Relaxed structures: PtCuGe2

In PtCuGe2, every Cu atom was replaced by Li, Zn or Au. Each began in the structure of PtCuGe2, and the atoms and the lattice relaxed within its symmetry.

PtAuGe2 (Pnnm), held on the lattice of PtCuGe2, relaxed in PBEsol (VASP):
{"group": "Pnnm", "cell": {"a": 5.133, "b": 6.409, "c": 3.887}, "sites": [["Au", "2c", 0, 0.5, 0], ["Ge", "4g", 0.2433, 0.8428, 0], ["Pt", "2b", 0, 0, 0.5]]}
